Computed properties of Al3B3N4As2 (P3m1)

Al3B3N4As2 was modelled from Al3B3N4P2 (P3m1; itself made from BN by substitution) by replacing P by As.

VASP relaxed the cell in rev-vdW-DF2, with PBE PAW potentials (B, N, Al, As), a 520 eV cutoff, Gaussian smearing of 0.1 eV.

Computing times, on virtual CPUs of a shared server
Method | k-points | One run
rev-vdW-DF2 (VASP) | 12×12×2 | 3.4 min on 1 CPU
TPSS (VASP) | 12×12×2 | 29 min on 1 CPU
One run is the wall time to compute the 12-atom cell from scratch, at fixed geometry with those k-points, plus any analysis of its bands, orbitals and charges, which differs between methods.

A machine-learned potential finds that this structure, once disturbed, distorts and gains at least 363 meV per atom. The density of states is a broadened average over interpolated bands, and can be 20% or more from the value at the Fermi level itself.

The crystal is trigonal (P3m1). Its primitive cell in extended XYZ format, in Å:
12
Lattice="2.9217 0 0 -1.4608 2.5302 0 0 0 22.5421" pbc="T T T"
B 0 1.687 5.099
B 0 1.687 9.719
B 0 1.687 20.245
N 0 0 9.727
N 1.461 0.843 13.194
N 0 0 16.839
N 1.461 0.843 20.247
Al 0 1.687 2.991
Al 0 1.687 13.154
Al 0 1.687 16.793
As 0 0 0.952
As 1.461 0.843 6.29

Method | Formation energy (eV/atom) | Volume per atom (Å³) | Density of states within 0.4 eV of E_F (states/eV per atom)
rev-vdW-DF2 | −0.152 | 13.89 | 0.13

It has no band gap in rev-vdW-DF2.